Relaxed structures: Ba5La3S8

In Ba5La3S8, one S atom in 16 (next to 4 Ba and 2 La) was replaced by Cl, Se or Br. All runs used one cell of 32 atoms, in which the atoms and the lattice relaxed.

Ba5La3S8 (R-3m), relaxed in r2SCAN:
{"group": "R-3m", "cell": {"a": 8.713, "c": 21.651}, "sites": [["Ba", "3a", 0, 0, 0], ["Ba", "3b", 0, 0, 0.5], ["Ba", "9d", 0, 0.5, 0.5], ["La", "9e", 0, 0.5, 0], ["S", "6c", 0, 0, 0.2581], ["S", "18h", 0.0129, 0.5065, 0.2564]]}

Ba5La3S8 (R-3m), relaxed in PBEsol:
{"group": "R-3m", "cell": {"a": 8.584, "c": 21.337}, "sites": [["Ba", "3a", 0, 0, 0], ["Ba", "3b", 0, 0, 0.5], ["Ba", "9d", 0, 0.5, 0.5], ["La", "9e", 0, 0.5, 0], ["S", "6c", 0, 0, 0.2581], ["S", "18h", 0.013, 0.5065, 0.2564]]}

Ba5La3S8 (R-3m), relaxed in r2SCAN+D3(BJ)-ATM:
{"group": "R-3m", "cell": {"a": 8.676, "c": 21.566}, "sites": [["Ba", "3a", 0, 0, 0], ["Ba", "3b", 0, 0, 0.5], ["Ba", "9d", 0, 0.5, 0.5], ["La", "9e", 0, 0.5, 0], ["S", "6c", 0, 0, 0.258], ["S", "18h", 0.0127, 0.5064, 0.2563]]}

Ba5La3S8 (R-3m), relaxed in HSE06:
{"group": "R-3m", "cell": {"a": 8.679, "c": 21.576}, "sites": [["Ba", "3a", 0, 0, 0], ["Ba", "3b", 0, 0, 0.5], ["Ba", "9d", 0, 0.5, 0.5], ["La", "9e", 0, 0.5, 0], ["S", "6c", 0, 0, 0.258], ["S", "18h", 0.0129, 0.5065, 0.2564]]}

Ba5La3S8 (R-3m), relaxed in HSEsol:
{"group": "R-3m", "cell": {"a": 8.595, "c": 21.374}, "sites": [["Ba", "3a", 0, 0, 0], ["Ba", "3b", 0, 0, 0.5], ["Ba", "9d", 0, 0.5, 0.5], ["La", "9e", 0, 0.5, 0], ["S", "6c", 0, 0, 0.2579], ["S", "18h", 0.0127, 0.5064, 0.2563]]}

Cl substituting for S (next to 4 Ba and 2 La) in Ba5La3S8 (R-3m), 1 in 16, relaxed in r2SCAN:
32
Lattice="4.3566 7.5459 0 4.3428 -7.5379 -0.0039 0.0018 -5.0316 -14.4419" pbc="T T T"
La 2.182 -8.701 -14.391
La 4.27 -5.085 -14.391
Ba 0.023 -5.044 -14.432
S 4.332 -9.958 -12.792
S 6.433 -6.318 -12.792
S 4.359 -2.517 -12.829
S 2.232 -6.319 -12.74
Ba 4.353 -7.544 -10.829
Ba 2.174 -3.76 -10.829
Ba 6.522 -3.766 -10.839
Ba 4.344 -0.003 -10.829
S 4.351 -5.124 -8.89
S 2.094 -1.209 -8.886
S 6.613 -1.206 -8.89
S 4.357 2.515 -8.849
La 2.177 -6.288 -7.22
La 0.007 -2.514 -7.22
Ba 4.35 -2.511 -7.224
La 2.181 1.251 -7.22
S 4.346 -7.54 -5.586
S 6.61 -3.816 -5.552
S 2.097 -3.829 -5.541
S 4.365 0.098 -5.541
Ba 4.398 -5.004 -3.656
Ba 6.533 -1.307 -3.656
Ba 2.181 -1.259 -3.609
Ba 4.333 2.529 -3.64
S 2.264 1.304 -1.673
Cl 6.456 1.303 -1.701
S 4.36 4.933 -1.673
S 4.35 -2.511 -1.639
La 6.52 -3.764 -0.01

Cl substituting for S (next to 4 Ba and 2 La) in Ba5La3S8 (R-3m), 1 in 16, relaxed in PBEsol:
32
Lattice="4.2901 7.4307 0 4.2781 -7.4237 -0.0036 0.002 -4.9549 -14.2314" pbc="T T T"
La 2.147 -8.581 -14.187
Ba 0.02 -4.965 -14.224
La 4.215 -5 -14.187
S 4.268 -9.807 -12.604
S 2.202 -6.225 -12.561
S 6.336 -6.223 -12.604
S 4.293 -2.479 -12.64
Ba 4.287 -7.429 -10.672
Ba 2.141 -3.704 -10.671
Ba 6.424 -3.709 -10.679
Ba 4.278 -0.002 -10.671
S 4.285 -5.046 -8.761
S 2.062 -1.191 -8.757
S 6.513 -1.188 -8.761
S 4.29 2.477 -8.72
La 2.144 -6.192 -7.115
La 0.007 -2.476 -7.114
Ba 4.285 -2.474 -7.118
La 2.148 1.232 -7.114
S 4.281 -7.425 -5.505
S 2.066 -3.77 -5.461
S 6.51 -3.759 -5.467
S 4.298 0.096 -5.461
Ba 4.328 -4.93 -3.599
Ba 6.434 -1.283 -3.599
Ba 2.147 -1.24 -3.558
Ba 4.27 2.488 -3.584
Cl 6.357 1.284 -1.673
S 4.283 -2.473 -1.613
S 2.23 1.283 -1.649
S 4.294 4.858 -1.649
La 6.422 -3.708 -0.009

Cl substituting for S (next to 4 Ba and 2 La) in Ba5La3S8 (R-3m), 1 in 16, relaxed in r2SCAN+D3(BJ)-ATM:
32
Lattice="4.3374 7.5126 0 4.3247 -7.5053 -0.0037 0.0019 -5.0095 -14.3846" pbc="T T T"
Ba 0.022 -5.021 -14.376
La 2.173 -8.668 -14.337
La 4.256 -5.06 -14.337
S 4.341 -2.506 -12.776
S 4.314 -9.917 -12.739
S 2.222 -6.291 -12.689
S 6.408 -6.29 -12.739
Ba 4.334 -7.511 -10.787
Ba 2.165 -3.744 -10.786
Ba 6.495 -3.75 -10.795
Ba 4.325 -0.003 -10.786
S 4.332 -5.1 -8.857
S 2.086 -1.205 -8.853
S 6.583 -1.202 -8.857
S 4.338 2.504 -8.817
La 2.168 -6.26 -7.192
La 0.007 -2.503 -7.191
Ba 4.331 -2.501 -7.195
La 2.171 1.246 -7.191
S 4.327 -7.507 -5.562
S 2.09 -3.811 -5.517
S 6.581 -3.799 -5.527
S 4.345 0.096 -5.517
Ba 4.376 -4.984 -3.638
Ba 2.171 -1.254 -3.595
Ba 6.504 -1.298 -3.638
Ba 4.316 2.517 -3.624
S 2.253 1.297 -1.669
Cl 6.429 1.296 -1.695
S 4.34 4.913 -1.669
S 4.331 -2.501 -1.635
La 6.491 -3.748 -0.01

Cl substituting for S (next to 4 Ba and 2 La) in Ba5La3S8 (R-3m), 1 in 16, relaxed in HSE06:
32
Lattice="4.3388 7.5151 0 4.3261 -7.5077 -0.0047 0.0035 -5.0121 -14.3986" pbc="T T T"
Ba 0.028 -5.026 -14.387
La 2.179 -8.655 -14.346
La 4.246 -5.074 -14.346
S 4.315 -9.919 -12.753
S 6.409 -6.293 -12.753
S 4.344 -2.508 -12.788
S 2.222 -6.293 -12.693
Ba 4.337 -7.514 -10.796
Ba 6.497 -3.751 -10.808
Ba 2.168 -3.745 -10.798
Ba 4.327 -0.005 -10.798
S 4.335 -5.104 -8.865
S 2.088 -1.205 -8.862
S 6.587 -1.203 -8.865
S 4.341 2.504 -8.825
La 2.171 -6.263 -7.199
La 0.008 -2.504 -7.197
Ba 4.333 -2.501 -7.203
La 2.172 1.244 -7.197
S 4.329 -7.51 -5.569
S 2.09 -3.815 -5.524
S 6.584 -3.801 -5.537
S 4.349 0.097 -5.524
Ba 4.386 -4.983 -3.651
Ba 6.509 -1.307 -3.651
Ba 2.173 -1.255 -3.596
Ba 4.313 2.52 -3.633
S 2.255 1.299 -1.67
Cl 6.429 1.298 -1.693
S 4.341 4.913 -1.67
S 4.336 -2.503 -1.639
La 6.493 -3.749 -0.01

Cl substituting for S (next to 4 Ba and 2 La) in Ba5La3S8 (R-3m), 1 in 16, relaxed in HSEsol:
32
Lattice="4.2943 7.4379 0 4.2844 -7.4322 -0.0043 0.0039 -4.9608 -14.2648" pbc="T T T"
Ba 0.023 -4.972 -14.257
La 2.155 -8.583 -14.219
La 4.216 -5.013 -14.219
S 4.3 -2.483 -12.666
S 4.275 -9.821 -12.631
S 2.202 -6.23 -12.582
S 6.348 -6.23 -12.631
Ba 4.294 -7.438 -10.698
Ba 2.146 -3.708 -10.698
Ba 6.434 -3.714 -10.706
Ba 4.285 -0.004 -10.698
S 4.292 -5.051 -8.785
S 2.068 -1.194 -8.782
S 6.52 -1.192 -8.785
S 4.297 2.478 -8.746
La 2.149 -6.199 -7.132
La 0.008 -2.478 -7.13
Ba 4.291 -2.477 -7.135
La 2.15 1.232 -7.13
S 4.287 -7.434 -5.513
S 2.071 -3.774 -5.471
S 6.518 -3.763 -5.479
S 4.304 0.094 -5.471
Ba 4.336 -4.936 -3.609
Ba 6.442 -1.287 -3.609
Ba 2.151 -1.242 -3.563
Ba 4.275 2.491 -3.594
S 2.231 1.285 -1.657
Cl 6.365 1.284 -1.678
S 4.297 4.864 -1.657
S 4.291 -2.478 -1.626
La 6.428 -3.711 -0.01

Se substituting for S (next to 4 Ba and 2 La) in Ba5La3S8 (R-3m), 1 in 16, relaxed in r2SCAN:
32
Lattice="4.3669 7.5636 0 4.3668 -7.5636 0.002 -0.0033 -5.0405 -14.4686" pbc="T T T"
La 2.18 -1.259 -14.465
La 2.183 -8.787 -14.435
Ba 0.028 -5.059 -14.432
La 4.334 -5.06 -14.435
S 4.365 -9.981 -12.791
S 2.267 -6.351 -12.757
S 6.46 -6.354 -12.791
S 4.36 -2.517 -12.829
Ba 4.371 -7.566 -10.838
Ba 2.181 -3.775 -10.84
Ba 6.546 -3.78 -10.849
Ba 4.36 -0.001 -10.84
S 4.363 -5.139 -8.902
S 2.097 -1.211 -8.904
S 6.632 -1.209 -8.902
S 4.366 2.522 -8.867
La 2.181 -6.302 -7.235
La 0.002 -2.518 -7.246
Ba 4.359 -2.517 -7.244
La 2.181 1.257 -7.246
S 4.369 -7.565 -5.61
S 2.095 -3.827 -5.57
S 6.63 -3.828 -5.601
S 4.362 0.099 -5.57
Ba 4.397 -5.025 -3.651
Ba 6.55 -1.295 -3.651
Ba 2.181 -1.259 -3.613
Ba 4.33 2.543 -3.649
S 2.268 1.31 -1.663
Se 6.481 1.3 -1.697
S 4.367 4.945 -1.663
S 4.365 -2.52 -1.624

Se substituting for S (next to 4 Ba and 2 La) in Ba5La3S8 (R-3m), 1 in 16, relaxed in PBEsol:
32
Lattice="4.3017 7.4507 0 4.3014 -7.4506 0.0018 -0.0031 -4.9654 -14.2565" pbc="T T T"
La 2.147 -1.24 -14.253
La 2.149 -8.655 -14.222
Ba 0.028 -4.983 -14.219
La 4.268 -4.985 -14.222
S 4.3 -9.832 -12.604
S 2.233 -6.257 -12.567
S 6.363 -6.259 -12.604
S 4.295 -2.48 -12.642
Ba 4.306 -7.453 -10.679
Ba 2.149 -3.718 -10.68
Ba 6.449 -3.723 -10.69
Ba 4.295 -0.002 -10.68
S 4.298 -5.063 -8.772
S 2.066 -1.193 -8.774
S 6.534 -1.191 -8.772
S 4.301 2.484 -8.737
La 2.148 -6.208 -7.128
La 0.002 -2.48 -7.14
Ba 4.294 -2.479 -7.138
La 2.149 1.238 -7.14
S 4.304 -7.452 -5.528
S 2.064 -3.77 -5.487
S 6.532 -3.771 -5.522
S 4.297 0.098 -5.487
Ba 4.332 -4.949 -3.598
Ba 6.452 -1.277 -3.598
Ba 2.149 -1.241 -3.56
Ba 4.264 2.506 -3.596
Se 6.385 1.281 -1.673
S 4.3 -2.482 -1.6
S 2.235 1.29 -1.639
S 4.301 4.87 -1.639

Se substituting for S (next to 4 Ba and 2 La) in Ba5La3S8 (R-3m), 1 in 16, relaxed in r2SCAN+D3(BJ)-ATM:
32
Lattice="4.3478 7.5306 0 4.3477 -7.5306 0.0019 -0.0032 -5.0186 -14.4093" pbc="T T T"
La 2.173 -8.748 -14.376
Ba 0.028 -5.037 -14.372
La 4.315 -5.038 -14.376
La 2.17 -1.253 -14.405
S 4.341 -2.506 -12.774
S 4.346 -9.939 -12.736
S 2.256 -6.323 -12.702
S 6.433 -6.325 -12.736
Ba 4.352 -7.533 -10.793
Ba 2.172 -3.759 -10.795
Ba 6.518 -3.763 -10.804
Ba 4.341 -0.002 -10.795
S 4.344 -5.116 -8.868
S 2.089 -1.206 -8.87
S 6.602 -1.205 -8.868
S 4.347 2.511 -8.833
La 2.171 -6.274 -7.205
La 0.002 -2.507 -7.217
Ba 4.34 -2.506 -7.214
La 2.172 1.252 -7.217
S 4.35 -7.532 -5.584
S 6.6 -3.811 -5.577
S 2.087 -3.81 -5.544
S 4.343 0.097 -5.544
Ba 4.378 -5.003 -3.636
Ba 2.172 -1.254 -3.599
Ba 6.522 -1.29 -3.636
Ba 4.31 2.532 -3.634
S 2.257 1.304 -1.658
Se 6.454 1.294 -1.692
S 4.347 4.924 -1.658
S 4.346 -2.509 -1.62

Se substituting for S (next to 4 Ba and 2 La) in Ba5La3S8 (R-3m), 1 in 16, relaxed in HSE06:
32
Lattice="4.3494 7.5333 0 4.3494 -7.5333 0.0021 -0.0034 -5.0203 -14.4167" pbc="T T T"
La 2.174 -8.751 -14.383
Ba 0.028 -5.038 -14.38
La 4.316 -5.041 -14.383
La 2.171 -1.254 -14.413
S 4.342 -2.507 -12.781
S 4.348 -9.941 -12.745
S 2.257 -6.326 -12.71
S 6.434 -6.328 -12.745
Ba 4.353 -7.536 -10.799
Ba 2.172 -3.76 -10.801
Ba 6.52 -3.764 -10.81
Ba 4.342 -0.001 -10.801
S 4.346 -5.119 -8.87
S 2.089 -1.206 -8.872
S 6.606 -1.204 -8.87
S 4.348 2.512 -8.837
La 2.172 -6.276 -7.209
La 0.002 -2.508 -7.22
Ba 4.341 -2.507 -7.218
La 2.173 1.253 -7.22
S 4.352 -7.535 -5.588
S 6.603 -3.812 -5.58
S 2.087 -3.811 -5.55
S 4.344 0.099 -5.55
Ba 4.379 -5.005 -3.637
Ba 2.173 -1.254 -3.6
Ba 6.524 -1.289 -3.637
Ba 4.312 2.533 -3.636
S 2.259 1.304 -1.657
Se 6.456 1.295 -1.693
S 4.349 4.925 -1.657
S 4.348 -2.51 -1.619

Se substituting for S (next to 4 Ba and 2 La) in Ba5La3S8 (R-3m), 1 in 16, relaxed in HSEsol:
32
Lattice="4.3072 7.4604 0 4.3072 -7.4603 0.0019 -0.0031 -4.9718 -14.2807" pbc="T T T"
La 2.15 -1.241 -14.277
La 2.153 -8.667 -14.247
Ba 0.028 -4.99 -14.244
La 4.275 -4.991 -14.247
S 4.3 -2.483 -12.658
S 4.306 -9.847 -12.622
S 2.235 -6.264 -12.587
S 6.373 -6.266 -12.622
Ba 4.312 -7.463 -10.697
Ba 2.152 -3.723 -10.699
Ba 6.457 -3.728 -10.708
Ba 4.3 -0.002 -10.699
S 4.304 -5.068 -8.789
S 2.07 -1.195 -8.791
S 6.541 -1.193 -8.789
S 4.306 2.487 -8.756
La 0.002 -2.484 -7.152
Ba 4.299 -2.482 -7.15
La 2.152 1.24 -7.152
La 2.151 -6.216 -7.14
S 4.31 -7.462 -5.533
S 2.068 -3.774 -5.494
S 6.538 -3.775 -5.527
S 4.302 0.096 -5.494
Ba 4.337 -4.956 -3.603
Ba 6.461 -1.278 -3.603
Ba 2.152 -1.242 -3.566
Ba 4.27 2.508 -3.602
Se 6.395 1.282 -1.679
S 4.306 -2.486 -1.607
S 2.236 1.291 -1.644
S 4.307 4.879 -1.644

Br substituting for S (next to 4 Ba and 2 La) in Ba5La3S8 (R-3m), 1 in 16, relaxed in r2SCAN:
32
Lattice="4.3655 7.5613 0 4.356 -7.5558 -0.001 -0.0016 -5.0399 -14.4773" pbc="T T T"
La 2.187 -8.693 -14.399
Ba 0.057 -5.074 -14.428
La 4.256 -5.109 -14.399
S 4.362 -2.518 -12.85
S 4.344 -9.976 -12.815
S 6.446 -6.335 -12.815
S 2.241 -6.335 -12.724
Ba 6.535 -3.773 -10.863
Ba 4.369 -7.563 -10.843
Ba 2.178 -3.764 -10.845
Ba 4.349 -0.004 -10.845
S 4.359 -5.135 -8.909
S 2.097 -1.211 -8.907
S 6.627 -1.208 -8.909
S 4.365 2.521 -8.871
Ba 4.352 -2.513 -7.251
La 2.181 -6.3 -7.237
La 0.007 -2.516 -7.248
La 2.182 1.252 -7.248
S 4.36 -7.558 -5.607
S 2.099 -3.834 -5.56
S 6.62 -3.822 -5.605
S 4.37 0.099 -5.56
Ba 4.434 -5.001 -3.694
Ba 6.548 -1.34 -3.694
Ba 4.302 2.557 -3.684
Ba 2.184 -1.261 -3.612
S 2.269 1.308 -1.673
Br 6.482 1.299 -1.72
S 4.367 4.943 -1.673
S 4.362 -2.518 -1.636
La 6.537 -3.774 -0.005

Br substituting for S (next to 4 Ba and 2 La) in Ba5La3S8 (R-3m), 1 in 16, relaxed in PBEsol:
32
Lattice="4.2983 7.4449 0 4.29 -7.4401 -0.0008 -0.0014 -4.9624 -14.2663" pbc="T T T"
La 2.152 -8.57 -14.192
Ba 0.054 -4.994 -14.218
La 4.199 -5.023 -14.192
S 4.295 -2.48 -12.662
S 4.278 -9.823 -12.627
S 6.348 -6.239 -12.627
S 2.209 -6.239 -12.543
Ba 4.303 -7.447 -10.685
Ba 2.145 -3.707 -10.687
Ba 6.436 -3.716 -10.703
Ba 4.282 -0.004 -10.687
S 4.293 -5.057 -8.78
S 2.065 -1.192 -8.778
S 6.526 -1.189 -8.78
S 4.298 2.482 -8.742
La 2.148 -6.203 -7.132
La 0.007 -2.478 -7.142
Ba 4.286 -2.475 -7.145
La 2.149 1.232 -7.142
S 4.294 -7.442 -5.525
S 2.067 -3.774 -5.479
S 6.518 -3.763 -5.523
S 4.302 0.097 -5.479
Ba 4.364 -4.926 -3.638
Ba 6.448 -1.317 -3.638
Ba 2.15 -1.241 -3.56
Ba 4.238 2.516 -3.628
Br 6.382 1.278 -1.695
S 4.293 -2.479 -1.61
S 2.235 1.287 -1.648
S 4.301 4.866 -1.648
La 6.438 -3.717 -0.004

Br substituting for S (next to 4 Ba and 2 La) in Ba5La3S8 (R-3m), 1 in 16, relaxed in r2SCAN+D3(BJ)-ATM:
32
Lattice="4.3457 7.5271 0 4.3368 -7.5219 -0.0009 -0.0015 -5.0172 -14.4187" pbc="T T T"
Ba 0.056 -5.05 -14.37
La 2.177 -8.658 -14.342
La 4.241 -5.083 -14.342
S 4.325 -9.933 -12.761
S 6.419 -6.306 -12.761
S 4.342 -2.507 -12.795
S 2.231 -6.306 -12.672
Ba 4.35 -7.529 -10.799
Ba 6.506 -3.756 -10.818
Ba 2.169 -3.747 -10.801
Ba 4.329 -0.005 -10.801
S 4.34 -5.111 -8.876
S 2.089 -1.206 -8.874
S 6.596 -1.203 -8.876
S 4.345 2.509 -8.838
La 2.171 -6.272 -7.208
La 0.007 -2.505 -7.219
Ba 4.333 -2.501 -7.221
La 2.173 1.246 -7.219
S 4.34 -7.524 -5.581
S 6.589 -3.804 -5.582
S 2.091 -3.816 -5.535
S 4.35 0.097 -5.535
Ba 4.413 -4.979 -3.678
Ba 6.519 -1.333 -3.678
Ba 4.283 2.545 -3.668
Ba 2.174 -1.255 -3.599
S 2.257 1.301 -1.668
Br 6.454 1.292 -1.715
S 4.348 4.922 -1.668
S 4.342 -2.507 -1.631
La 6.508 -3.757 -0.004

Br substituting for S (next to 4 Ba and 2 La) in Ba5La3S8 (R-3m), 1 in 16, relaxed in HSE06:
32
Lattice="4.3466 7.5285 0 4.3384 -7.5238 -0.0014 -0.0004 -5.0188 -14.4307" pbc="T T T"
La 2.182 -8.648 -14.352
Ba 0.061 -5.054 -14.381
La 4.234 -5.095 -14.352
S 4.327 -9.934 -12.774
S 6.42 -6.309 -12.774
S 4.344 -2.508 -12.806
S 2.23 -6.307 -12.677
Ba 4.352 -7.532 -10.808
Ba 6.508 -3.757 -10.83
Ba 2.171 -3.748 -10.811
Ba 4.331 -0.006 -10.811
S 4.342 -5.114 -8.882
S 2.09 -1.206 -8.881
S 6.6 -1.204 -8.882
S 4.348 2.509 -8.845
La 2.174 -6.274 -7.214
La 0.008 -2.504 -7.223
Ba 4.334 -2.502 -7.228
La 2.173 1.245 -7.223
S 4.342 -7.526 -5.587
S 6.591 -3.806 -5.587
S 2.091 -3.819 -5.542
S 4.352 0.098 -5.542
Ba 4.419 -4.981 -3.686
Ba 6.523 -1.336 -3.686
Ba 4.283 2.546 -3.675
Ba 2.176 -1.256 -3.598
S 2.259 1.302 -1.668
Br 6.453 1.294 -1.712
S 4.348 4.921 -1.668
S 4.346 -2.509 -1.634
La 6.51 -3.759 -0.005

Br substituting for S (next to 4 Ba and 2 La) in Ba5La3S8 (R-3m), 1 in 16, relaxed in HSEsol:
32
Lattice="4.302 7.4514 0 4.2957 -7.4477 -0.0015 0.0003 -4.9677 -14.2964" pbc="T T T"
La 2.158 -8.574 -14.223
Ba 0.056 -5 -14.25
La 4.202 -5.033 -14.223
S 4.286 -9.835 -12.652
S 6.359 -6.245 -12.652
S 4.301 -2.483 -12.683
S 2.21 -6.244 -12.564
Ba 4.309 -7.455 -10.709
Ba 2.149 -3.711 -10.711
Ba 6.444 -3.721 -10.727
Ba 4.288 -0.006 -10.711
S 4.299 -5.061 -8.802
S 2.07 -1.195 -8.801
S 6.532 -1.193 -8.802
S 4.304 2.483 -8.765
La 0.008 -2.479 -7.156
Ba 4.291 -2.478 -7.16
La 2.151 1.233 -7.156
La 2.152 -6.21 -7.147
S 4.299 -7.45 -5.532
S 2.072 -3.778 -5.487
S 6.525 -3.767 -5.531
S 4.308 0.095 -5.487
Ba 4.37 -4.932 -3.646
Ba 6.456 -1.319 -3.646
Ba 2.153 -1.243 -3.568
Ba 4.243 2.518 -3.636
S 2.235 1.288 -1.655
Br 6.389 1.279 -1.698
S 4.305 4.872 -1.655
S 4.301 -2.483 -1.621
La 6.445 -3.721 -0.005
